Relaxed structures: TaCu5

Films of TaCu5 with (101) faces were cut to different thicknesses. Each has the bulk's composition, and bare surfaces. Indices refer to the conventional cell of the ordered crystal (P4/mmm). On the tetragonal axes of the simpler crystal in which Cu and Ta aren't told apart, (101) is of the type {301}. The in-plane lattice was held at the bulk's, and all atoms relaxed.

The (101) surface of TaCu5 (P4/mmm), 5.2 Å film, relaxed in r2SCAN:
12
Lattice="10.5036 0 0 0 2.7301 0 0 0 17.4275" pbc="T T F"
Cu 6.317 0 6.503
Cu 1.708 1.365 6.929
Cu 4.315 1.365 7.11
Ta 9.964 0 7.46
Cu 7.675 1.365 8.002
Cu 2.881 0 8.605
Cu 5.539 0 8.822
Cu 0.745 1.365 9.425
Ta 8.96 0 9.967
Cu 4.105 1.365 10.318
Cu 6.713 1.365 10.499
Cu 2.104 0 10.924

The (101) surface of TaCu5 (P4/mmm), 5.2 Å film, relaxed in PBEsol:
12
Lattice="10.5313 0 0 0 2.7075 0 0 0 17.4275" pbc="T T F"
Cu 6.332 0 6.519
Cu 1.707 1.354 6.957
Cu 4.312 1.354 7.091
Ta 9.981 0 7.459
Cu 7.7 1.354 8.023
Cu 2.909 0 8.616
Cu 5.534 0 8.812
Cu 0.743 1.354 9.405
Ta 8.993 0 9.969
Cu 4.131 1.354 10.336
Cu 6.736 1.354 10.47
Cu 2.111 0 10.908

The (101) surface of TaCu5 (P4/mmm), 7.8 Å film, relaxed in r2SCAN:
18
Lattice="10.5036 0 0 0 2.7301 0 0 0 20.0441" pbc="T T F"
Cu 6.347 0 6.606
Cu 1.629 1.365 6.644
Cu 4.389 1.365 7.295
Ta 9.995 0 7.482
Cu 7.711 1.365 8.089
Cu 2.663 0 8.37
Cu 5.669 0 8.97
Cu 0.867 1.365 9.399
Ta 9.115 0 10.022
Cu 3.863 1.365 10.022
Cu 6.859 1.365 10.645
Cu 2.057 0 11.074
Cu 5.063 0 11.674
Cu 0.015 1.365 11.955
Ta 8.235 0 12.562
Cu 3.337 1.365 12.749
Cu 1.379 0 13.438
Cu 6.097 1.365 13.4

The (101) surface of TaCu5 (P4/mmm), 7.8 Å film, relaxed in PBEsol:
18
Lattice="10.5313 0 0 0 2.7075 0 0 0 20.0441" pbc="T T F"
Cu 6.366 0 6.644
Cu 1.564 1.354 6.697
Cu 4.416 1.354 7.343
Ta 9.94 0 7.478
Cu 7.697 1.354 8.144
Cu 2.672 0 8.378
Cu 5.694 0 9.023
Cu 0.841 1.354 9.345
Ta 9.139 0 10.022
Cu 3.873 1.354 10.022
Cu 6.906 1.354 10.699
Cu 2.053 0 11.021
Cu 5.074 0 11.666
Cu 0.05 1.354 11.9
Ta 8.338 0 12.566
Cu 3.33 1.354 12.701
Cu 6.182 1.354 13.347
Cu 1.381 0 13.401

The (101) surface of TaCu5 (P4/mmm), 10.5 Å film, relaxed in r2SCAN:
24
Lattice="10.5036 0 0 0 2.7301 0 0 0 22.6606" pbc="T T F"
Cu 6.486 0 6.634
Cu 1.553 1.365 6.688
Cu 4.512 1.365 7.285
Ta 9.843 0 7.376
Cu 7.668 1.365 8.223
Cu 2.771 0 8.329
Cu 5.661 0 9.036
Cu 0.857 1.365 9.184
Ta 9.184 0 10.042
Cu 3.87 1.365 10.067
Cu 6.888 1.365 10.729
Cu 1.959 0 10.916
Cu 5.072 0 11.745
Cu 0.143 1.365 11.932
Ta 8.351 0 12.618
Cu 3.162 1.365 12.594
Cu 6.175 1.365 13.477
Cu 1.37 0 13.624
Cu 4.261 0 14.331
Cu 9.867 1.365 14.437
Ta 7.692 0 15.285
Cu 2.52 1.365 15.375
Cu 0.546 0 16.027
Cu 5.479 1.365 15.972

The (101) surface of TaCu5 (P4/mmm), 10.5 Å film, relaxed in PBEsol:
24
Lattice="10.5313 0 0 0 2.7075 0 0 0 22.6606" pbc="T T F"
Cu 6.481 0 6.671
Cu 1.517 1.354 6.726
Cu 4.503 1.354 7.329
Ta 9.831 0 7.396
Cu 7.671 1.354 8.258
Cu 2.752 0 8.357
Cu 5.67 0 9.068
Cu 0.827 1.354 9.192
Ta 9.197 0 10.048
Cu 3.874 1.354 10.079
Cu 6.915 1.354 10.748
Cu 1.957 0 10.91
Cu 5.093 0 11.75
Cu 0.136 1.354 11.913
Ta 8.385 0 12.612
Cu 3.176 1.354 12.581
Cu 6.223 1.354 13.469
Cu 1.38 0 13.592
Cu 4.299 0 14.304
Cu 9.911 1.354 14.402
Ta 7.751 0 15.265
Cu 2.547 1.354 15.332
Cu 5.533 1.354 15.935
Cu 0.57 0 15.989
